Relaxed structures: AuCuSnBi

In AuCuSnBi, every Au atom was replaced by Pd, Ag or In. Each began in the structure of AuCuSnBi, and the atoms and the lattice relaxed within its symmetry.

AuCuSnBi (P3m1), relaxed in rev-vdW-DF2 (CP2K):
{"group": "P3m1", "cell": {"a": 4.483, "c": 5.344}, "sites": [["Au", "1a", 0, 0, 0.5076], ["Bi", "1b", "1/3", "2/3", 0.2315], ["Cu", "1a", 0, 0, 0.999], ["Sn", "1c", "2/3", "1/3", 0.7619]]}

PdCuSnBi (P3m1), relaxed in PBEsol (VASP):
{"group": "P3m1", "cell": {"a": 4.205, "c": 5.303}, "sites": [["Bi", "1b", "1/3", "2/3", 0.2435], ["Cu", "1a", 0, 0, 0.9969], ["Pd", "1a", 0, 0, 0.5094], ["Sn", "1c", "2/3", "1/3", 0.7502]]}

PdCuSnBi (P3m1), relaxed in rev-vdW-DF2 (CP2K):
{"group": "P3m1", "cell": {"a": 4.314, "c": 5.408}, "sites": [["Bi", "1b", "1/3", "2/3", 0.2446], ["Cu", "1a", 0, 0, 0.9973], ["Pd", "1a", 0, 0, 0.5085], ["Sn", "1c", "2/3", "1/3", 0.7495]]}

AgCuSnBi (P3m1), relaxed in r2SCAN (VASP):
{"group": "P3m1", "cell": {"a": 4.344, "c": 5.487}, "sites": [["Ag", "1a", 0, 0, 0.5098], ["Bi", "1b", "1/3", "2/3", 0.2102], ["Cu", "1a", 0, 0, 0.9939], ["Sn", "1c", "2/3", "1/3", 0.7861]]}

AgCuSnBi (P3m1), relaxed in rev-vdW-DF2 (CP2K):
{"group": "P3m1", "cell": {"a": 4.438, "c": 5.494}, "sites": [["Ag", "1a", 0, 0, 0.5071], ["Bi", "1b", "1/3", "2/3", 0.2168], ["Cu", "1a", 0, 0, 0.9967], ["Sn", "1c", "2/3", "1/3", 0.7794]]}

InCuSnBi (P3m1), relaxed in r2SCAN (VASP):
{"group": "P3m1", "cell": {"a": 4.495, "c": 5.742}, "sites": [["Bi", "1b", "1/3", "2/3", 0.1898], ["Cu", "1a", 0, 0, 0.9871], ["In", "1a", 0, 0, 0.51], ["Sn", "1c", "2/3", "1/3", 0.8131]]}

InCuSnBi (P3m1), relaxed in PBEsol (VASP):
{"group": "P3m1", "cell": {"a": 4.473, "c": 5.661}, "sites": [["Bi", "1b", "1/3", "2/3", 0.1897], ["Cu", "1a", 0, 0, 0.99], ["In", "1a", 0, 0, 0.5085], ["Sn", "1c", "2/3", "1/3", 0.8117]]}

InCuSnBi (P3m1), relaxed in rev-vdW-DF2 (CP2K):
{"group": "P3m1", "cell": {"a": 4.577, "c": 5.828}, "sites": [["Bi", "1b", "1/3", "2/3", 0.19], ["Cu", "1a", 0, 0, 0.9901], ["In", "1a", 0, 0, 0.5078], ["Sn", "1c", "2/3", "1/3", 0.8122]]}

PdCuSnBi (P3m1), held on the lattice of AuCuSnBi, relaxed in r2SCAN (VASP):
{"group": "P3m1", "cell": {"a": 4.388, "c": 5.334}, "sites": [["Bi", "1b", "1/3", "2/3", 0.2499], ["Cu", "1a", 0, 0, 0.9993], ["Pd", "1a", 0, 0, 0.5108], ["Sn", "1c", "2/3", "1/3", 0.7401]]}

PdCuSnBi (P3m1), held on the lattice of AuCuSnBi, relaxed in PBEsol (VASP):
{"group": "P3m1", "cell": {"a": 4.366, "c": 5.268}, "sites": [["Bi", "1b", "1/3", "2/3", 0.2503], ["Cu", "1a", 0, 0, 0.9994], ["Pd", "1a", 0, 0, 0.5094], ["Sn", "1c", "2/3", "1/3", 0.7408]]}

PdCuSnBi (P3m1), held on the lattice of AuCuSnBi, relaxed in rev-vdW-DF2 (CP2K):
{"group": "P3m1", "cell": {"a": 4.484, "c": 5.342}, "sites": [["Bi", "1b", "1/3", "2/3", 0.2515], ["Cu", "1a", 0, 0, 0.9996], ["Pd", "1a", 0, 0, 0.508], ["Sn", "1c", "2/3", "1/3", 0.7408]]}
